Relaxed structures: K5LiSb2

Films of K5LiSb2 were cut with (10-10) or (11-20) faces. Each has the bulk's composition, and bare surfaces. Indices refer to the conventional cell of the ordered crystal (R-3m). The in-plane lattice was held at the bulk's, and all atoms relaxed.

K5LiSb2 (R-3m), relaxed in PBEsol:
{"group": "R-3m", "cell": {"a": 5.932, "c": 29.032}, "sites": [["K", "3a", 0, 0, 0], ["K", "6c", 0, 0, 0.1268], ["K", "6c", 0, 0, 0.2837], ["Li", "3b", 0, 0, 0.5], ["Sb", "6c", 0, 0, 0.4096]]}

The (10-10) surface of K5LiSb2 (R-3m), 8.6 Å film, relaxed in r2SCAN:
40
Lattice="5.9877 0 0 0 29.2709 0 0 0 19.8509" pbc="T T F"
K 2.994 8.81 3.997
K 2.994 4.949 5.277
Sb 0 8.068 5.682
K 2.994 1.167 5.858
Li 0 5.503 6.313
K 2.994 14.321 6.426
K 0 28.546 6.612
Sb 0 2.936 6.869
Li 2.994 24.434 6.999
K 0 11.16 7.219
Sb 2.994 27.065 7.332
K 2.994 8.557 7.801
K 2.994 19.568 7.963
K 0 25.263 8.551
K 2.994 3.662 8.962
Sb 2.994 22.695 8.994
Sb 2.994 12.126 9.09
K 0 16.571 9.083
K 0 7.083 9.311
K 2.994 0 9.925
Li 2.994 14.635 9.925
K 0 22.187 10.54
K 0 12.7 10.768
Sb 2.994 17.145 10.761
Sb 2.994 6.575 10.857
K 2.994 25.609 10.889
K 0 4.008 11.3
K 2.994 9.703 11.888
K 2.994 20.714 12.05
Sb 2.994 2.206 12.518
K 0 18.111 12.631
Li 2.994 4.837 12.852
Sb 0 26.335 12.982
K 0 0.725 13.239
K 2.994 14.95 13.424
Li 0 23.768 13.538
K 2.994 28.104 13.993
Sb 0 21.203 14.169
K 2.994 24.322 14.574
K 2.994 20.461 15.854

The (10-10) surface of K5LiSb2 (R-3m), 8.6 Å film, relaxed in PBEsol:
40
Lattice="5.9324 0 0 0 29.0326 0 0 0 19.8509" pbc="T T F"
K 2.966 8.85 4.273
K 2.966 4.984 5.367
K 2.966 1.15 5.873
Sb 0 7.962 5.911
K 2.966 13.973 6.515
Li 0 5.444 6.743
Li 2.966 24.233 6.816
K 0 28.285 6.817
Sb 0 2.831 6.971
K 0 11.033 7.441
Sb 2.966 26.794 7.393
K 2.966 19.442 7.787
K 2.966 8.373 7.955
K 0 24.983 8.557
K 0 16.388 8.909
Sb 2.966 22.564 8.855
K 2.966 3.645 8.996
Sb 2.966 11.942 9.301
K 0 7.383 9.698
K 2.966 0 9.925
Li 2.966 14.516 9.925
K 0 21.65 10.153
Sb 2.966 17.091 10.55
K 0 12.645 10.942
K 2.966 25.388 10.855
Sb 2.966 6.469 10.996
K 0 4.049 11.294
K 2.966 20.66 11.895
K 2.966 9.591 12.063
K 0 18 12.41
Sb 2.966 2.239 12.458
Sb 0 26.202 12.88
K 0 0.747 13.034
Li 2.966 4.8 13.034
Li 0 23.588 13.108
K 2.966 15.059 13.336
Sb 0 21.071 13.94
K 2.966 27.882 13.978
K 2.966 24.048 14.483
K 2.966 20.182 15.578

The (11-20) surface of K5LiSb2 (R-3m), 11.9 Å film, relaxed in r2SCAN:
32
Lattice="10.3513 -0.0026 0 -3.4612 9.7765 0 0 0 21.8996" pbc="T T F"
K 0.724 1.816 6.007
K 6.166 7.958 6.007
Li 5.176 -0.001 6.095
Sb 7.614 0.994 6.719
K 4.977 3.268 6.732
K 1.913 6.506 6.732
Sb -0.724 8.78 6.719
K -1.731 4.888 6.839
K 0 0 8.996
Sb 1.043 3.87 9.122
Sb 5.847 5.904 9.122
Li 3.445 4.887 9.358
K 3.513 1.079 9.483
K 3.377 8.694 9.483
K 7.86 2.845 9.677
K -0.97 6.928 9.677
K 0.761 2.04 12.222
K 6.129 7.734 12.222
K 5.108 3.806 12.417
K 1.782 5.968 12.417
Li 5.176 -0.001 12.541
Sb 7.578 1.016 12.778
Sb -0.688 8.758 12.778
K -1.731 4.888 12.904
K 0 0 15.06
K 3.644 1.617 15.168
Sb 1.007 3.892 15.181
Sb 5.883 5.882 15.181
K 3.246 8.156 15.168
Li 3.445 4.887 15.804
K 7.896 3.07 15.892
K -1.006 6.704 15.892

The (11-20) surface of K5LiSb2 (R-3m), 11.9 Å film, relaxed in PBEsol:
32
Lattice="10.2657 0.001 0 -3.4292 9.6861 0 0 0 21.8996" pbc="T T F"
K 0.745 1.801 6.043
K 6.091 7.886 6.043
Li 5.133 0 6.152
Sb 7.566 1.004 6.757
K 4.963 3.271 6.753
K 1.874 6.416 6.753
Sb -0.73 8.684 6.757
K -1.715 4.843 6.859
K 0 0 9.005
Sb 1.022 3.822 9.118
Sb 5.814 5.865 9.118
Li 3.418 4.844 9.375
K 3.485 1.077 9.482
K 3.351 8.61 9.482
K 7.78 2.82 9.699
K -0.943 6.867 9.699
K 0.772 2.024 12.2
K 6.065 7.663 12.2
K 5.066 3.767 12.417
K 1.771 5.92 12.417
Li 5.133 0 12.525
Sb 7.529 1.022 12.781
Sb -0.692 8.665 12.781
K -1.715 4.843 12.894
K 0 0 15.04
K 3.588 1.573 15.146
Sb 0.985 3.84 15.143
Sb 5.852 5.847 15.143
K 3.248 8.114 15.146
Li 3.418 4.844 15.748
K 7.806 3.043 15.857
K -0.969 6.644 15.857
